Relaxed structures: InGaNAs

In InGaNAs, one N atom in 7 was replaced by C or O. All runs used one cell of 28 atoms, in which the atoms and the lattice relaxed.

C substituting for N in InGaNAs (R3m), 1 in 7, relaxed in PBE (VASP):
{"group": "R3", "cell": {"a": 10.025, "c": 18.997}, "sites": [["As", "3a", 0, 0, 0.3718], ["As", "9b", 0.0474, 0.8087, 0.0395], ["As", "9b", 0.1413, 0.4264, 0.3716], ["C", "3a", 0, 0, 0.881], ["Ga", "3a", 0, 0, 0.9848], ["Ga", "9b", 0.0477, 0.8105, 0.6505], ["Ga", "9b", 0.1432, 0.4282, 0.983], ["In", "3a", 0, 0, 0.5134], ["In", "9b", 0.0479, 0.8089, 0.1802], ["In", "9b", 0.1459, 0.4323, 0.514], ["N", "9b", 0.0467, 0.8105, 0.5474], ["N", "9b", 0.1439, 0.4304, 0.8802]]}

O substituting for N in InGaNAs (R3m), 1 in 7, relaxed in PBE (VASP):
{"group": "R3", "cell": {"a": 10.169, "c": 18.669}, "sites": [["As", "3a", 0, 0, 0.6291], ["As", "9b", 0.0471, 0.2366, 0.2963], ["As", "9b", 0.1428, 0.7153, 0.6303], ["Ga", "3a", 0, 0, 0.0126], ["Ga", "9b", 0.0458, 0.2368, 0.6807], ["Ga", "9b", 0.1422, 0.7141, 0.0143], ["In", "3a", 0, 0, 0.4861], ["In", "9b", 0.0501, 0.2506, 0.154], ["In", "9b", 0.1416, 0.7117, 0.4866], ["N", "9b", 0.0454, 0.2364, 0.7861], ["N", "9b", 0.1425, 0.7133, 0.1196], ["O", "3a", 0, 0, 0.1186]]}
